Relaxed structures: LiOsO3

In LiOsO3, every Os atom was replaced by Nb, Ta or W. Each began in the structure of LiOsO3, and the atoms and the lattice relaxed within its symmetry.

LiWO3 (R-3c), held on the lattice of LiOsO3, relaxed in PBEsol:
{"group": "R-3c", "cell": {"a": 5.091, "c": 13.01}, "sites": [["Li", "6a", 0, 0, 0.25], ["O", "18e", 0, 0.3818, 0.25], ["W", "6b", 0, 0, 0]]}
